Orthorhombic Nb7MoN8 from first principles

The starting structure is that of NbN (P6_3/mmc), with 1/8 of the Nb replaced by Mo in one ordered arrangement.

The geometry is from PBE (VASP, 520 eV cutoff) under symmetry constraints. Values from the machine-learned potential PET-OMat-S follow a separate relaxation.

Computing times, on virtual CPUs of a shared server
Method | k-points | One run
PBE (VASP) | 11×3×6 | 3.4 min on 4 CPUs
PET-OMat-S | n/a | under 1 s on 1 CPU
One run is the wall time to compute the 16-atom cell from scratch, at fixed geometry with those k-points, plus any analysis of its bands, orbitals and charges, which differs between methods.

The density of states is a broadened average over interpolated bands, and can be 20% or more from the value at the Fermi level itself.

Property | PBE | PET-OMat-S
Formation energy (eV/atom) | −1.035 | −0.963
Volume per atom (Å³) | 10.64 | 10.81
Bulk modulus (GPa) | n/a | 326
Density of states within 0.4 eV of E_F (states/eV per atom) | 0.23 | n/a

It has no band gap in PBE, and the states at the Fermi level are mainly Nb d and Mo d.

At 0 K, PET-OMat-S finds no imaginary vibration in a supercell of 64 atoms.

The crystal is orthorhombic (Pmm2). Its primitive cell in extended XYZ format, in Å:
16
Lattice="0 2.9717 0 0 0 11.133 5.1447 0 0" pbc="T T T"
N 0.001 0 6.965
N 0.012 0 9.766
N 0.012 0 1.367
N 0.001 0 4.168
N 2.571 1.486 6.965
N 2.56 1.486 9.773
N 2.56 1.486 1.36
N 2.571 1.486 4.168
Nb 1.715 0 5.567
Nb 0.858 1.486 8.357
Nb 0.858 1.486 2.777
Nb 4.287 1.486 5.567
Nb 3.431 0 8.352
Nb 4.28 1.486 0
Nb 3.431 0 2.781
Mo 1.722 0 0